Relaxed structures: MoPt

Biaxial strain was applied to MoPt in the (001) plane. Positive strain is tensile. The atoms and the rest of the lattice relaxed, so that the only stress is the imposed one.

MoPt (Pmma), relaxed in mBEEF (VASP):
{"group": "Pmma", "cell": {"a": 4.43, "b": 2.698, "c": 4.907}, "sites": [["Mo", "2e", 0.25, 0, 0.8376], ["Pt", "2f", 0.25, 0.5, 0.338]]}

MoPt (Pmma), -1.5% biaxial strain in the (001) plane, relaxed in r2SCAN (our DFT code):
{"group": "Pmma", "cell": {"a": 4.409, "b": 2.688, "c": 5.008}, "sites": [["Mo", "2e", 0.25, 0, 0.8393], ["Pt", "2f", 0.25, 0.5, 0.3379]]}

MoPt (Pmma), -1.5% biaxial strain in the (001) plane, relaxed in PBEsol (our DFT code):
{"group": "Pmma", "cell": {"a": 4.387, "b": 2.677, "c": 4.968}, "sites": [["Mo", "2e", 0.25, 0, 0.8381], ["Pt", "2f", 0.25, 0.5, 0.3372]]}

MoPt (Pmma), -1.5% biaxial strain in the (001) plane, relaxed in mBEEF (VASP):
{"group": "Pmma", "cell": {"a": 4.363, "b": 2.658, "c": 4.958}, "sites": [["Mo", "2e", 0.25, 0, 0.8388], ["Pt", "2f", 0.25, 0.5, 0.3387]]}

MoPt (Pmma), +1.5% biaxial strain in the (001) plane, relaxed in r2SCAN (our DFT code):
{"group": "Pmma", "cell": {"a": 4.543, "b": 2.77, "c": 4.904}, "sites": [["Mo", "2e", 0.25, 0, 0.8367], ["Pt", "2f", 0.25, 0.5, 0.336]]}

MoPt (Pmma), +1.5% biaxial strain in the (001) plane, relaxed in PBEsol (our DFT code):
{"group": "Pmma", "cell": {"a": 4.521, "b": 2.759, "c": 4.865}, "sites": [["Mo", "2e", 0.25, 0, 0.8352], ["Pt", "2f", 0.25, 0.5, 0.3349]]}

MoPt (Pmma), +1.5% biaxial strain in the (001) plane, relaxed in mBEEF (VASP):
{"group": "Pmma", "cell": {"a": 4.495, "b": 2.739, "c": 4.858}, "sites": [["Mo", "2e", 0.25, 0, 0.8363], ["Pt", "2f", 0.25, 0.5, 0.337]]}

MoPt (Pmma), +3% biaxial strain in the (001) plane, relaxed in r2SCAN (our DFT code):
{"group": "Pmma", "cell": {"a": 4.61, "b": 2.811, "c": 4.854}, "sites": [["Mo", "2e", 0.25, 0, 0.8356], ["Pt", "2f", 0.25, 0.5, 0.335]]}

MoPt (Pmma), +3% biaxial strain in the (001) plane, relaxed in PBEsol (our DFT code):
{"group": "Pmma", "cell": {"a": 4.588, "b": 2.8, "c": 4.816}, "sites": [["Mo", "2e", 0.25, 0, 0.834], ["Pt", "2f", 0.25, 0.5, 0.3337]]}

MoPt (Pmma), +3% biaxial strain in the (001) plane, relaxed in mBEEF (VASP):
{"group": "Pmma", "cell": {"a": 4.562, "b": 2.779, "c": 4.809}, "sites": [["Mo", "2e", 0.25, 0, 0.8351], ["Pt", "2f", 0.25, 0.5, 0.336]]}

MoPt (Pmma), +3% biaxial strain in the (001) plane, other dimensions held, relaxed in r2SCAN (our DFT code):
{"group": "Pmma", "cell": {"a": 4.61, "b": 2.811, "c": 4.954}, "sites": [["Mo", "2e", 0.25, 0, 0.8367], ["Pt", "2f", 0.25, 0.5, 0.3356]]}

MoPt (Pmma), +3% biaxial strain in the (001) plane, other dimensions held, relaxed in PBEsol (our DFT code):
{"group": "Pmma", "cell": {"a": 4.588, "b": 2.8, "c": 4.915}, "sites": [["Mo", "2e", 0.25, 0, 0.835], ["Pt", "2f", 0.25, 0.5, 0.3344]]}

MoPt (Pmma), +3% biaxial strain in the (001) plane, other dimensions held, relaxed in mBEEF (VASP):
{"group": "Pmma", "cell": {"a": 4.562, "b": 2.779, "c": 4.907}, "sites": [["Mo", "2e", 0.25, 0, 0.8362], ["Pt", "2f", 0.25, 0.5, 0.3366]]}
